WPt3Se8 (C2/m)

WPt3Se8 was modelled from CrPt3Te8 (C2/m) by replacing Te by Se, then replacing Cr by W.

VASP relaxed the cell in r2SCAN+rVV10, with PBE PAW potentials (Se, W_sv, Pt), a 500 eV cutoff, Gaussian smearing of 0.1 eV. That geometry also served for PBEsol+SOC (VASP) and all-electron LDA (FLEUR). A copy was also relaxed with rev-vdW-DF2 (VASP).

Computing times, on virtual CPUs of a shared AMD EPYC server
Method | k-points | One run
r2SCAN+rVV10 (VASP) | 6×6×5 | not given
rev-vdW-DF2 (VASP) | 6×6×5 | not given
PBEsol+SOC (VASP) | 6×6×5 | not given
LDA (FLEUR) | 6×6×5 | 31 min on 8 CPUs
rSCAN (VASP) | 6×6×5 | not given
OFR2 (VASP) | 6×6×5 | not given
HSE06 (VASP) | 4×4×3 | not given
One run is the wall time to compute the 12-atom cell from scratch, at fixed geometry with those k-points, plus any analysis of its bands, orbitals and charges, which differs between methods.

A machine-learned potential finds that this structure, once disturbed, distorts and gains at least 15 meV per atom. The density of states is a broadened average over interpolated bands, and can be 20% or more from the value at the Fermi level itself.

The crystal is monoclinic (C2/m). Its primitive cell in extended XYZ format, in Å:
12
Lattice="5.4495 -3.715 -0.0015 5.4495 3.715 -0.0015 -5.4398 0 6.4159" pbc="T T T"
W 5.449 0 -0.001
Se -1.34 0 4.281
Se 6.799 0 2.132
Se 1.316 0 2.14
Se 4.143 0 4.273
Se 1.371 -1.855 5.348
Se 4.088 1.855 1.065
Se 4.088 -1.855 1.065
Se 1.371 1.855 5.348
Pt 0 0 0
Pt 0.005 1.857 3.207
Pt 0.005 -1.857 3.207

Formation energy (eV/atom): r2SCAN+rVV10 gives −0.331, rev-vdW-DF2 gives −0.268
Volume per atom (Å³): r2SCAN+rVV10 gives 21.64, rev-vdW-DF2 gives 21.31
Density of states within 0.4 eV of E_F (states/eV per atom): r2SCAN+rVV10 gives 0.35, rev-vdW-DF2 gives 0.40, PBEsol+SOC gives 0.39, LDA gives 0.39

It has no band gap in r2SCAN+rVV10, and the states at the Fermi level are mainly W d and Se p.